Relaxed structures: Al4B3P3As4

In Al4B3P3As4, every P atom was replaced by N or Sb. Each began in the structure of Al4B3P3As4, and the atoms and the lattice relaxed within its symmetry.

Al4B3N3As4 (R3m), unstable to distortion according to a learned potential, relaxed in PBEsol (VASP):
{"group": "R3m", "cell": {"a": 2.835, "c": 78.32}, "sites": [["Al", "3a", 0, 0, 0.0082], ["Al", "3a", 0, 0, 0.3081], ["Al", "3a", 0, 0, 0.4357], ["Al", "3a", 0, 0, 0.8611], ["As", "3a", 0, 0, 0.1616], ["As", "3a", 0, 0, 0.6032], ["As", "3a", 0, 0, 0.733], ["As", "3a", 0, 0, 0.8962], ["B", "3a", 0, 0, 0.1332], ["B", "3a", 0, 0, 0.5774], ["B", "3a", 0, 0, 0.7052], ["N", "3a", 0, 0, 0.0328], ["N", "3a", 0, 0, 0.3324], ["N", "3a", 0, 0, 0.4616]]}

Al4B3Sb3As4 (R3m), relaxed in PBEsol (VASP):
{"group": "R3m", "cell": {"a": 3.866, "c": 68.305}, "sites": [["Al", "3a", 0, 0, 0.0026], ["Al", "3a", 0, 0, 0.279], ["Al", "3a", 0, 0, 0.4298], ["Al", "3a", 0, 0, 0.857], ["As", "3a", 0, 0, 0.177], ["As", "3a", 0, 0, 0.5992], ["As", "3a", 0, 0, 0.7496], ["As", "3a", 0, 0, 0.8931], ["B", "3a", 0, 0, 0.1464], ["B", "3a", 0, 0, 0.5687], ["B", "3a", 0, 0, 0.7191], ["Sb", "3a", 0, 0, 0.0417], ["Sb", "3a", 0, 0, 0.3178], ["Sb", "3a", 0, 0, 0.469]]}
